Relaxed structures: WMoO6

One point defect at a time was put into WMoO6: O vacancy (next to 1 W); W vacancy. The perfect cell has 32 atoms. Its lattice was held, and the atoms relaxed.

A neutral O vacancy (next to 1 W) in WMoO6 (P4cc), 32-atom cell, spin-polarized, relaxed in PBE (Quantum ESPRESSO):
{"group": "I4", "cell": {"a": 7.448, "c": 16.32}, "sites": [["Mo", "4b", 0, 0.5, 0.1068], ["Mo", "4b", 0, 0.5, 0.3596], ["O", "2a", 0, 0, 0.0043], ["O", "2a", 0, 0, 0.2455], ["O", "2a", 0, 0, 0.7604], ["O", "4b", 0, 0.5, 0.0016], ["O", "4b", 0, 0.5, 0.2539], ["O", "8c", 0.0332, 0.2455, 0.6247], ["O", "8c", 0.0339, 0.7546, 0.3793], ["O", "8c", 0.034, 0.7494, 0.8781], ["O", "8c", 0.0347, 0.2509, 0.125], ["W", "2a", 0, 0, 0.12], ["W", "2a", 0, 0, 0.3538], ["W", "2a", 0, 0, 0.6525], ["W", "2a", 0, 0, 0.8898]]}

A neutral W vacancy in WMoO6 (P4cc), 32-atom cell, spin-polarized, relaxed in PBE (Quantum ESPRESSO):
{"group": "I4", "cell": {"a": 7.448, "c": 16.32}, "sites": [["Mo", "4b", 0, 0.5, 0.1042], ["Mo", "4b", 0, 0.5, 0.352], ["O", "2a", 0, 0, 0.0099], ["O", "2a", 0, 0, 0.2524], ["O", "2a", 0, 0, 0.4979], ["O", "2a", 0, 0, 0.7491], ["O", "4b", 0, 0.5, 0.2461], ["O", "4b", 0, 0.5, 0.4994], ["O", "8c", 0.0358, 0.7494, 0.3723], ["O", "8c", 0.0367, 0.2519, 0.6234], ["O", "8c", 0.0383, 0.2493, 0.1229], ["O", "8c", 0.0483, 0.7377, 0.8854], ["W", "2a", 0, 0, 0.1434], ["W", "2a", 0, 0, 0.3907], ["W", "2a", 0, 0, 0.6438]]}
